Relaxed structures: HfZrSi2O8

In HfZrSi2O8, every Zr atom was replaced by Ta or W. Each began in the structure of HfZrSi2O8, and the atoms and the lattice relaxed within its symmetry.

HfZrSi2O8 (C2/m), relaxed in PBE+D3(BJ):
{"group": "C2/m", "cell": {"a": 14.342, "b": 3.05, "c": 6.891, "beta": 92.75}, "sites": [["Hf", "2a", 0, 0, 0], ["O", "4i", 0.0227, 0, 0.7072], ["O", "4i", 0.0969, 0.5, 0.0525], ["O", "4i", 0.1386, 0.5, 0.4337], ["O", "4i", 0.234, 0, 0.1905], ["Si", "4i", 0.1858, 0.5, 0.2286], ["Zr", "2d", 0, 0.5, 0.5]]}
